Trigonal Pb4Sn3Se7 from first principles

The starting structure is that of PbSe (Fm-3m), with 3/7 of the Pb replaced by Sn in one ordered arrangement.

How was it computed?
Structure relaxed by LDA in the program VASP. Relaxed separately: the machine-learned potential MACE-MPA-0 and r2SCAN (VASP).

Computing times, on virtual CPUs of a shared server
Method | k-points | One run
LDA (VASP) | 6×6×6 | 3.8 min on 6 CPUs
r2SCAN (VASP) | 6×6×6 | 5.6 min on 16 CPUs
MACE-MPA-0 | n/a | under 1 s on 1 CPU
One run is the wall time to compute the 14-atom cell from scratch, at fixed geometry with those k-points, plus any analysis of its bands, orbitals and charges, which differs between methods.

Spin-orbit coupling is left out of the properties listed below, though the crystal holds Pb.

Where are the atoms?
The crystal is trigonal (R-3m). Its primitive cell in extended XYZ format, in Å:
14
Lattice="4.2285 0 0 2.1142 3.6619 0 -2.1142 -1.2206 24.1836" pbc="T T T"
Se 2.114 1.221 17.31
Se 0 0 20.639
Se 0 0 0
Se 4.228 2.441 3.544
Se 2.114 1.221 6.874
Se 0 0 10.426
Se 4.228 2.441 13.757
Sn 4.228 2.441 18.979
Sn 0 0 5.205
Sn 2.114 1.221 12.092
Pb 0 0 15.535
Pb 2.114 1.221 22.417
Pb 2.114 1.221 1.766
Pb 4.228 2.441 8.649

Sn has 6 Se at 2.95 to 2.96 Å; Pb has 6 Se at 3.01 to 3.02 Å.

What is known of its stability?
At 0 K, MACE-MPA-0 finds no imaginary vibration in a supercell of 56 atoms.

What does the calculation predict?
Property | LDA | MACE-MPA-0 | r2SCAN
Band gap (eV) | 0.00 | n/a | 0.15
Formation energy (eV/atom) | −0.489 | −0.514 | −0.577
Volume per atom (Å³) | 26.75 | 29.13 | 28.34
Bulk modulus (GPa) | n/a | 45 | n/a

It has no band gap in LDA. Local-orbital vdW-DF in the program SIESTA disagrees on the band gap, giving 0.48 eV.